Computed properties of Fe2Pt3Co (C2/m)

Fe2Pt3Co was built from Fe2Pd3Ni (C2/m) by replacing Pd by Pt, then replacing Ni by Co.

Our DFT code relaxed the cell in r2SCAN, with our DFT code's soft PAW datasets, plane waves to 500 eV, Gaussian smearing of 0.1 eV. That geometry also served for PBEsol+SOC (VASP). A copy was also relaxed with the hybrid HSE06 (our DFT code) and PBEsol (our DFT code).

Computing times, on virtual CPUs of a shared AMD EPYC server
Method | k-points | One run
r2SCAN (our DFT code) | 11×11×8 | 3.5 min on 2 CPUs
PBEsol (our DFT code) | 11×11×8 | 92 s on 2 CPUs
PBEsol+SOC (VASP) | 11×11×8 | not given
r2SCAN+rVV10 (our DFT code) | 11×11×8 | 1.7 min on 2 CPUs
HSE06 (our DFT code) | 9×9×7 | 81 s on 12 CPUs
PBEsol+DMFT (w2dynamics) | 10×10×6 | not given
One run is the wall time to compute the 6-atom cell from scratch, at fixed geometry with those k-points, plus any analysis of its bands, orbitals and charges, which differs between methods. DMFT's k-points and times are for primitive cells, which can have fewer atoms, and one run covers its bands and all the iterations of its loop.

r2SCAN tends to overstate a metal's moments. HSE06 tends to make a metal's bands too wide and its moments too large, so a GGA is often nearer to measurement. The density of states is a broadened average over interpolated bands, and can be 20% or more from the value at the Fermi level itself. Bulk Fe2Pt3Co was computed with parallel spins. At its relaxed geometry under PBEsol, the lower of two antiparallel starts ends within 15 meV per magnetic atom, so the true order is left open.

Monoclinic, C2/m (No. 12), with a = 8.361 Å, b = 3.861 Å, c = 5.334 Å, β = 106.0°
Fe 4i (0.656, 0, 0.315)
Co 2a (0, 0, 0)
Pt 2c (0, 0, 1/2), 4i (0.327, 0, 0.173)

Property | r2SCAN | HSE06 | PBEsol | PBEsol+SOC
Formation energy (eV/atom) | −0.318 | −0.583 | −0.167 | n/a
Spin moment per atom (μB) | 1.65 | 1.75 | 1.48 | 1.51
Volume per atom (Å³) | 13.79 | 14.09 | 13.31 | n/a
Bulk modulus (GPa) | n/a | n/a | 235 | n/a
Density of states at E_F (states/eV per atom) | 0.39 | 0.26 | 0.82 | 0.87
Shear modulus (GPa) | n/a | n/a | 112 | n/a
Debye temperature from elasticity (K) | n/a | n/a | 374 | n/a
Highest phonon at Γ (cm⁻¹) | 246 | n/a | 245 | n/a

It has no band gap in r2SCAN, and the states at the Fermi level are mainly Fe d and Pt d. It has none in HSE06 either. The force field EAM disagrees on the shear modulus, giving 60 GPa. Dynamical mean-field theory (PBEsol+DMFT in w2dynamics; U = 7.3 eV and J = 0.88 eV on Co d; U = 6.6 eV and J = 0.82 eV on Fe d) describes the paramagnet at 600 K. Such results depend on U and J. The paramagnet is a bad metal, in which d electrons of Fe scatter too strongly to form quasiparticles, so it has no mass enhancement. It has unscreened d moments of up to 2.7 μB.

At 0 K, r2SCAN finds no imaginary vibration at the zone centre.